Crystal record: TaVS5 (P2/m)

This crystal was built from TaVO5 (P2/m; itself made from Ta2O5 by substitution) by replacing O by S.

PBEsol: plane-wave DFT (Quantum ESPRESSO), gave the structure
PET-MAD-S 1.6: machine-learned potential, relaxed for itself
r2SCAN: meta-GGA DFT (VASP), at the PBEsol geometry

Computing times, on virtual CPUs of a shared server
Method | k-points | One run
PBEsol (Quantum ESPRESSO) | 7×8×2 | 2.5 min on 16 CPUs
r2SCAN (VASP) | 7×8×2 | not given
PET-MAD-S 1.6 | n/a | under 1 s on 1 CPU
One run is the wall time to compute the 14-atom cell from scratch, at fixed geometry with those k-points, plus any analysis of its bands, orbitals and charges, which differs between methods.

The cell's proportions changed by 23% as it relaxed. The density of states is a broadened average over interpolated bands, and can be 20% or more from the value at the Fermi level itself. The formation energy's elemental references include the S8 molecule.

The crystal is monoclinic (P2/m). Its primitive cell in fractional coordinates:
a, b, c = 4.406, 4.641, 14.111 Å; α, β, γ = 90°, 107.83°, 90°
S 0.5902 0.5 0.3338
S 0.8752 0.5 0.051
S 0.2014 0 0.4507
S 0.3676 0 0.096
S 0.0095 0 0.2506
S 0.1248 0.5 0.949
S 0.4098 0.5 0.6662
S 0.6324 0 0.904
S 0.7986 0 0.5493
S 0.9905 0 0.7494
V 0.8495 0 0.0807
V 0.1505 0 0.9193
Ta 0.6179 0 0.367
Ta 0.3821 0 0.633

Property | Method and value
Formation energy (eV/atom) | PBEsol gives −0.635
Volume per atom (Å³) | PBEsol gives 19.62, PET-MAD-S 1.6 gives 20.15
Density of states within 0.4 eV of E_F (states/eV per atom) | PBEsol gives 0.41, r2SCAN gives 0.36
Highest phonon at Γ (cm⁻¹) | PET-MAD-S 1.6 gives 467

It has no band gap in PBEsol, and the states at the Fermi level are mainly S p and V d.

At 0 K, local-orbital PBEsol in the program SIESTA finds it unstable, with imaginary vibration at the zone centre (down to 106i cm⁻¹).